Relaxed structures: Co2NiSi6

Films of Co2NiSi6 with (10-10) faces were cut to different thicknesses. Each has the bulk's composition, and bare surfaces. Indices refer to the conventional cell of the ordered crystal (P-3m1). On the cubic axes of the simpler crystal in which Co and Ni aren't told apart, (10-10) is of the type {211}. The in-plane lattice was held at the bulk's, and all atoms relaxed.

The (10-10) surface of Co2NiSi6 (P-3m1), 6.5 Å film, relaxed in LDA (VASP):
18
Lattice="3.7392 0 0 0 9.2199 0 0 0 18.4161" pbc="T T F"
Si 0 0.807 6.635
Co 0 3.052 6.572
Si 0 5.292 6.564
Si 1.87 6.833 7.485
Si 1.87 2.333 7.575
Ni 1.87 9.139 7.589
Si 0 3.845 8.667
Co 0 6.153 8.673
Si 0 8.405 8.692
Si 1.87 0.815 9.724
Co 1.87 3.067 9.743
Si 1.87 5.375 9.749
Ni 0 0.081 10.827
Si 0 6.887 10.841
Si 0 2.387 10.931
Co 1.87 6.168 11.844
Si 1.87 8.413 11.781
Si 1.87 3.928 11.852

The (10-10) surface of Co2NiSi6 (P-3m1), 9.7 Å film, relaxed in LDA (VASP):
27
Lattice="3.7392 0 0 0 9.2199 0 0 0 21.6658" pbc="T T F"
Si 0 0.794 6.62
Co 0 3.043 6.565
Si 0 5.278 6.557
Si 1.87 6.824 7.474
Si 1.87 2.334 7.576
Ni 1.87 9.142 7.579
Si 0 3.835 8.665
Co 0 6.132 8.662
Si 0 8.393 8.664
Si 1.87 0.792 9.712
Co 1.87 3.047 9.751
Si 1.87 5.365 9.759
Ni 0 0 10.833
Si 0 6.871 10.809
Si 0 2.348 10.857
Si 1.87 3.855 11.906
Co 1.87 6.173 11.915
Si 1.87 8.428 11.954
Si 0 0.827 13.002
Co 0 3.088 13.003
Si 0 5.385 13
Ni 1.87 0.078 14.087
Si 1.87 6.886 14.089
Si 1.87 2.396 14.192
Si 0 8.426 15.046
Si 0 3.942 15.109
Co 0 6.177 15.101

The (10-10) surface of Co2NiSi6 (P-3m1), 13.0 Å film, relaxed in LDA (VASP):
36
Lattice="3.7392 0 0 0 9.2199 0 0 0 24.9155" pbc="T T F"
Si 0 0.83 6.641
Co 0 3.076 6.589
Si 0 5.317 6.581
Si 1.87 6.843 7.505
Si 1.87 2.346 7.58
Ni 1.87 9.166 7.605
Si 0 3.861 8.681
Co 0 6.152 8.705
Si 0 8.402 8.662
Si 1.87 0.803 9.732
Co 1.87 3.06 9.76
Si 1.87 5.369 9.766
Ni 0 0.006 10.833
Si 0 2.338 10.832
Si 0 6.878 10.845
Si 1.87 3.864 11.915
Co 1.87 6.157 11.933
Si 1.87 8.411 11.922
Si 0 0.809 12.994
Co 0 3.063 12.982
Si 0 5.356 13
Si 1.87 2.342 14.07
Si 1.87 6.882 14.084
Ni 1.87 9.214 14.082
Si 0 3.851 15.149
Co 0 6.159 15.156
Si 0 8.416 15.183
Co 1.87 3.068 16.211
Si 1.87 5.359 16.235
Si 1.87 0.818 16.254
Ni 0 0.054 17.31
Si 0 6.874 17.335
Si 0 2.377 17.41
Si 1.87 3.903 18.334
Co 1.87 6.144 18.327
Si 1.87 8.39 18.275
